Trigonal InAl5N4As2 from first principles

The starting structure is that of AlN (P6_3mc), with 1/3 of the N replaced by As and 1/6 of the Al replaced by In in one ordered arrangement.

Structure relaxed by r2SCAN in our DFT code. Also run on that structure: G0W0@r2SCAN (VASP). Relaxed separately: PBEsol (our DFT code).

Computing times, on virtual CPUs of a shared AMD EPYC server
Method | k-points | One run
r2SCAN (our DFT code) | 5×5×5 | 58 s on 1 CPU
PBEsol (our DFT code) | 5×5×5 | 35 s on 1 CPU
mBJ (VASP) | 5×5×5 | not given
HSE06 (our DFT code) | 3×3×3 | 52 s on 1 CPU
PBE0 (our DFT code) | 3×3×3 | 57 s on 1 CPU
G0W0@r2SCAN (VASP) | 3×3×3 | not given
evGW@r2SCAN (VASP) | 2×2×2 | not given
One run is the wall time to compute the 12-atom cell from scratch, at fixed geometry with those k-points, plus any analysis of its bands, orbitals and charges, which differs between methods.

The G0W0@r2SCAN gap is rough, as its basis and k-mesh aren't fully converged.

data_InAl5N4As2
_symmetry_space_group_name_H-M 'R3'
_symmetry_Int_Tables_number 146
_cell_length_a 6.016
_cell_length_b 6.016
_cell_length_c 18.116
_cell_angle_alpha 90
_cell_angle_beta 90
_cell_angle_gamma 120
loop_
_atom_site_label
_atom_site_fract_x
_atom_site_fract_y
_atom_site_fract_z
N1 0.334 0.2792 0.2859
N2 0 0 0.5213
Al1 0.03 0.6659 0.1834
Al2 0 0 0.9811
Al3 0 0 0.2934
As1 0 0 0.7886
As2 0 0 0.1202
In1 0 0 0.6477

Band gap (eV): r2SCAN gives 1.02, G0W0@r2SCAN gives 1.87, PBEsol gives 0.55
Formation energy (eV/atom): r2SCAN gives −0.824, PBEsol gives −0.677
Volume per atom (Å³): r2SCAN gives 15.77, PBEsol gives 15.79
Mean static permittivity: r2SCAN gives 11.7, PBEsol gives 12.8
Bulk modulus (GPa): PBEsol gives 103
Harmonic-mean electron mass (m_e): r2SCAN gives 0.237, PBEsol gives 0.208

In r2SCAN the gap is indirect; the valence edge is mainly As p. evGW@r2SCAN tends to overestimate gaps. The self-consistent evGW@r2SCAN in the program VASP gives a band gap of 2.14 eV.

At 0 K, r2SCAN finds no imaginary vibration at the zone centre.